Computed properties of La6AgGa (I4/mmm)

The starting structure is a calculated one from the Alexandria database (agm003766384).

How was it computed?
Structure relaxed by r2SCAN in our DFT code. Also run on that structure: the hybrid HSE06 (our DFT code). Relaxed separately: PBEsol (our DFT code).

Computing times, on virtual CPUs of a shared AMD EPYC server
Method | k-points | One run
r2SCAN (our DFT code) | 7×7×7 | 98 s on 1 CPU
r2SCAN (VASP) | 7×7×7 | not given
PBEsol (our DFT code) | 7×7×7 | 62 s on 1 CPU
HSE06 (our DFT code) | 7×7×7 | 2 min on 12 CPUs
HSEsol (our DFT code) | 7×7×7 | 58 s on 12 CPUs
One run is the wall time to compute the 8-atom cell from scratch, at fixed geometry with those k-points, plus any analysis of its bands, orbitals and charges, which differs between methods.

HSE06 tends to make a metal's bands too wide and its moments too large, so a GGA is often nearer to measurement. The density of states is a broadened average over interpolated bands, and can be 20% or more from the value at the Fermi level itself.

Where are the atoms?
The crystal is tetragonal (I4/mmm). Its primitive cell in JSON:
{"lattice_angstrom": [[0.0, -5.477, 0.0], [-5.477, 0.0, 0.0], [2.7385, -2.7385, -8.4633]], "species": ["Ga", "Ag", "La", "La", "La", "La", "La", "La"], "fractional": [[0.5, 0.5, 0.0], [0.0, 0.0, 0.0], [0.2622, 0.7378, 0.4757], [0.7378, 0.2622, 0.5243], [0.6048, 0.8952, 0.7904], [0.3952, 0.1048, 0.2096], [0.1048, 0.3952, 0.7904], [0.8952, 0.6048, 0.2096]]}

What does the calculation predict?
Property | Method and value
Formation energy (eV/atom) | r2SCAN gives −0.221, PBEsol gives −0.196
Volume per atom (Å³) | r2SCAN gives 31.73, PBEsol gives 29.78
Bulk modulus (GPa) | PBEsol gives 37
Density of states at E_F (states/eV per atom) | r2SCAN gives 1.18, HSE06 gives 0.97, PBEsol gives 1.18
Shear modulus (GPa) | PBEsol gives 19
Debye temperature from elasticity (K) | PBEsol gives 175

It has no band gap in r2SCAN, and the states at the Fermi level are mainly La d. It has none in HSE06 or HSEsol either.

What is known of its stability?
At 0 K, PBEsol finds no imaginary vibration at the zone centre.